Relaxed structures: Cu2SnBi

In Cu2SnBi, every Bi atom was replaced by Pd or Ag. Each began in the structure of Cu2SnBi, and the atoms and the lattice relaxed within its symmetry.

Cu2SnBi (P-6m2), relaxed in RPBE (GPAW):
{"group": "P-6m2", "cell": {"a": 4.357, "c": 5.223}, "sites": [["Bi", "1e", "2/3", "1/3", 0], ["Cu", "2h", "1/3", "2/3", 0.2567], ["Sn", "1b", 0, 0, 0.5]]}

Cu2SnAg (P-6m2), relaxed in RPBE (GPAW):
{"group": "P-6m2", "cell": {"a": 4.223, "c": 4.967}, "sites": [["Ag", "1e", "2/3", "1/3", 0], ["Cu", "2h", "1/3", "2/3", 0.2496], ["Sn", "1b", 0, 0, 0.5]]}

Cu2SnPd (P-6m2), held on the lattice of Cu2SnBi, relaxed in PBE (VASP):
{"group": "P-6m2", "cell": {"a": 4.313, "c": 5.157}, "sites": [["Cu", "2h", "1/3", "2/3", 0.2442], ["Pd", "1e", "2/3", "1/3", 0], ["Sn", "1b", 0, 0, 0.5]]}
